Relaxed structures: SnGe2Si2

Biaxial strain was applied to SnGe2Si2 in the (001) plane. Positive strain is tensile. Indices refer to the conventional cell of the ordered crystal (Cm). The atoms and the rest of the lattice relaxed, so that the only stress is the imposed one.

SnGe2Si2 (Cm), relaxed in r2SCAN (VASP):
{"group": "Cm", "cell": {"a": 13.452, "b": 4.064, "c": 9.971, "beta": 119.27}, "sites": [["Ge", "2a", 0.1122, 0.5, 0.9195], ["Ge", "2a", 0.3076, 0.5, 0.9603], ["Ge", "2a", 0.4088, 0, 0.1055], ["Ge", "2a", 0.4817, 0.5, 0.4767], ["Si", "2a", 0.1055, 0.5, 0.1558], ["Si", "2a", 0.2001, 0, 0.2858], ["Si", "2a", 0.2966, 0.5, 0.7134], ["Si", "2a", 0.3911, 0, 0.3359], ["Sn", "2a", 0.1967, 0, 0.5449], ["Sn", "2a", 0.4998, 0.5, 0.7522]]}

SnGe2Si2 (Cm), relaxed in PBEsol (GPAW):
{"group": "Cm", "cell": {"a": 13.446, "b": 4.064, "c": 9.963, "beta": 119.32}, "sites": [["Ge", "2a", 0.0179, 0, 0.5228], ["Ge", "2a", 0.0912, 0.5, 0.8946], ["Ge", "2a", 0.1924, 0, 0.0397], ["Ge", "2a", 0.3881, 0, 0.0808], ["Si", "2a", 0.1089, 0.5, 0.6639], ["Si", "2a", 0.2035, 0, 0.2873], ["Si", "2a", 0.3, 0.5, 0.714], ["Si", "2a", 0.3943, 0, 0.8435], ["Sn", "2a", 0.0003, 0, 0.2479], ["Sn", "2a", 0.3033, 0.5, 0.4555]]}

SnGe2Si2 (Cm), +0.5% biaxial strain in the (001) plane, relaxed in r2SCAN (VASP):
{"group": "Cm", "cell": {"a": 13.52, "b": 4.084, "c": 9.968, "beta": 119.56}, "sites": [["Ge", "2a", 0.0182, 0, 0.5234], ["Ge", "2a", 0.0911, 0.5, 0.8946], ["Ge", "2a", 0.1925, 0, 0.0396], ["Ge", "2a", 0.3878, 0, 0.0808], ["Si", "2a", 0.109, 0.5, 0.6641], ["Si", "2a", 0.2033, 0, 0.2867], ["Si", "2a", 0.2998, 0.5, 0.7142], ["Si", "2a", 0.3944, 0, 0.8441], ["Sn", "2a", 0.0004, 0, 0.2476], ["Sn", "2a", 0.3035, 0.5, 0.455]]}

SnGe2Si2 (Cm), +0.5% biaxial strain in the (001) plane, relaxed in PBEsol (GPAW):
{"group": "Cm", "cell": {"a": 13.514, "b": 4.084, "c": 9.96, "beta": 119.62}, "sites": [["Ge", "2a", 0.112, 0.5, 0.919], ["Ge", "2a", 0.3075, 0.5, 0.9605], ["Ge", "2a", 0.4089, 0, 0.1054], ["Ge", "2a", 0.4821, 0.5, 0.4771], ["Si", "2a", 0.1057, 0.5, 0.1566], ["Si", "2a", 0.2001, 0, 0.2859], ["Si", "2a", 0.2966, 0.5, 0.7124], ["Si", "2a", 0.391, 0, 0.3361], ["Sn", "2a", 0.1965, 0, 0.5446], ["Sn", "2a", 0.4996, 0.5, 0.7524]]}

SnGe2Si2 (Cm), +1% biaxial strain in the (001) plane, relaxed in r2SCAN (VASP):
{"group": "Cm", "cell": {"a": 13.587, "b": 4.105, "c": 9.967, "beta": 119.84}, "sites": [["Ge", "2a", 0.0182, 0, 0.5235], ["Ge", "2a", 0.0911, 0.5, 0.8946], ["Ge", "2a", 0.1926, 0, 0.0395], ["Ge", "2a", 0.3877, 0, 0.081], ["Si", "2a", 0.1091, 0.5, 0.664], ["Si", "2a", 0.2032, 0, 0.2869], ["Si", "2a", 0.2997, 0.5, 0.7142], ["Si", "2a", 0.3944, 0, 0.844], ["Sn", "2a", 0.0005, 0, 0.2474], ["Sn", "2a", 0.3036, 0.5, 0.4548]]}

SnGe2Si2 (Cm), +1% biaxial strain in the (001) plane, relaxed in PBEsol (GPAW):
{"group": "Cm", "cell": {"a": 13.581, "b": 4.105, "c": 9.957, "beta": 119.93}, "sites": [["Ge", "2a", 0.0179, 0, 0.523], ["Ge", "2a", 0.091, 0.5, 0.8946], ["Ge", "2a", 0.1925, 0, 0.0394], ["Ge", "2a", 0.3879, 0, 0.0812], ["Si", "2a", 0.1091, 0.5, 0.6639], ["Si", "2a", 0.2033, 0, 0.2878], ["Si", "2a", 0.2998, 0.5, 0.7142], ["Si", "2a", 0.3942, 0, 0.8433], ["Sn", "2a", 0.0005, 0, 0.2474], ["Sn", "2a", 0.3037, 0.5, 0.4553]]}

SnGe2Si2 (Cm), +1.5% biaxial strain in the (001) plane, relaxed in r2SCAN (VASP):
{"group": "Cm", "cell": {"a": 13.655, "b": 4.125, "c": 9.966, "beta": 120.13}, "sites": [["Ge", "2a", 0.1123, 0.5, 0.9188], ["Ge", "2a", 0.3074, 0.5, 0.9606], ["Ge", "2a", 0.409, 0, 0.1054], ["Ge", "2a", 0.4819, 0.5, 0.4764], ["Si", "2a", 0.1057, 0.5, 0.1561], ["Si", "2a", 0.2004, 0, 0.2858], ["Si", "2a", 0.2968, 0.5, 0.7128], ["Si", "2a", 0.3909, 0, 0.336], ["Sn", "2a", 0.1963, 0, 0.5453], ["Sn", "2a", 0.4993, 0.5, 0.7528]]}

SnGe2Si2 (Cm), +1.5% biaxial strain in the (001) plane, relaxed in PBEsol (GPAW):
{"group": "Cm", "cell": {"a": 13.648, "b": 4.125, "c": 9.955, "beta": 120.23}, "sites": [["Ge", "2a", 0.0179, 0, 0.5232], ["Ge", "2a", 0.0909, 0.5, 0.8947], ["Ge", "2a", 0.1925, 0, 0.0392], ["Ge", "2a", 0.3879, 0, 0.0814], ["Si", "2a", 0.1092, 0.5, 0.6638], ["Si", "2a", 0.2033, 0, 0.288], ["Si", "2a", 0.2997, 0.5, 0.7142], ["Si", "2a", 0.3941, 0, 0.8432], ["Sn", "2a", 0.0007, 0, 0.2471], ["Sn", "2a", 0.3039, 0.5, 0.4552]]}

SnGe2Si2 (Cm), +1.5% biaxial strain in the (001) plane, other dimensions held, relaxed in r2SCAN (VASP):
{"group": "Cm", "cell": {"a": 13.655, "b": 4.125, "c": 10.007, "beta": 119.63}, "sites": [["Ge", "2a", 0.018, 0, 0.5234], ["Ge", "2a", 0.0912, 0.5, 0.8948], ["Ge", "2a", 0.1927, 0, 0.0398], ["Ge", "2a", 0.3878, 0, 0.0811], ["Si", "2a", 0.1091, 0.5, 0.6639], ["Si", "2a", 0.2032, 0, 0.2872], ["Si", "2a", 0.2996, 0.5, 0.7141], ["Si", "2a", 0.3943, 0, 0.844], ["Sn", "2a", 0.0005, 0, 0.2471], ["Sn", "2a", 0.3035, 0.5, 0.4546]]}

SnGe2Si2 (Cm), +1.5% biaxial strain in the (001) plane, other dimensions held, relaxed in PBEsol (GPAW):
{"group": "Cm", "cell": {"a": 13.648, "b": 4.125, "c": 9.999, "beta": 119.68}, "sites": [["Ge", "2a", 0.0177, 0, 0.5229], ["Ge", "2a", 0.0912, 0.5, 0.8948], ["Ge", "2a", 0.1926, 0, 0.0396], ["Ge", "2a", 0.3881, 0, 0.0814], ["Si", "2a", 0.1091, 0.5, 0.6637], ["Si", "2a", 0.2033, 0, 0.288], ["Si", "2a", 0.2997, 0.5, 0.7141], ["Si", "2a", 0.3942, 0, 0.8434], ["Sn", "2a", 0.0005, 0, 0.2471], ["Sn", "2a", 0.3036, 0.5, 0.455]]}
